Crystal record: Lu4InGaN2 (P-6m2)

Lu4InGaN2 was derived from Sc4InGaN2 (P-6m2) by replacing Sc by Y, then replacing Y by Lu.

We optimised the atoms and lattice with plane-wave r2SCAN in our DFT code, keeping the symmetry. For comparison we relaxed it with the hybrid HSE06 (our DFT code), PBEsol (our DFT code) and the machine-learned potential PET-OMat-S.

Computing times, on virtual CPUs of a shared AMD EPYC server
Method | k-points | One run
r2SCAN (our DFT code) | 12×12×2 | 86 s on 1 CPU
PBEsol (our DFT code) | 12×12×2 | 56 s on 1 CPU
r2SCAN+SOC (our DFT code) | 12×12×2 | 2.6 min on 2 CPUs
MS0 (VASP) | 12×12×2 | not given
HSE06 (our DFT code) | 10×10×2 | 63 s on 6 CPUs
PET-OMat-S | n/a | under 1 s on 1 CPU
One run is the wall time to compute the 8-atom cell from scratch, at fixed geometry with those k-points, plus any analysis of its bands, orbitals and charges, which differs between methods.

HSE06 tends to make a metal's bands too wide and its moments too large, so a GGA is often nearer to measurement. The density of states is a broadened average over interpolated bands, and can be 20% or more from the value at the Fermi level itself.

The crystal is hexagonal (P-6m2). Its primitive cell in POSCAR format:
Lu4InGaN2
1.0
3.4132 0 0
-1.7066 2.956 0
0 0 14.7554
N Lu Ga In
2 4 1 1
Direct
0.6667 0.3333 0.2572
0.6667 0.3333 0.7428
0 0 0.3478
0 0 0.6522
0.3333 0.6667 0.1717
0.3333 0.6667 0.8283
0.3333 0.6667 0.5
0 0 0

Property | r2SCAN | HSE06 | PBEsol | PET-OMat-S
Formation energy (eV/atom) | −1.231 | −1.134 | −1.153 | −1.135
Volume per atom (Å³) | 18.61 | 18.93 | 18.18 | 18.87
Bulk modulus (GPa) | 106 | 103 | 105 | 93
Density of states at E_F (states/eV per atom) | 0.44 | 0.37 | 0.48 | n/a
Shear modulus (GPa) | 69 | 71 | 67 | 61
Debye temperature from elasticity (K) | 323 | 328 | 317 | 306
Highest phonon at Γ (cm⁻¹) | n/a | 416 | 412 | 371

It has no band gap in r2SCAN, and the states at the Fermi level are mainly Lu d. It has none in HSE06 either.

At 0 K, PBEsol finds no imaginary vibration at the zone centre, though PET-OMat-S finds it unstable, with imaginary vibration in a supercell of 32 atoms (down to 52i cm⁻¹).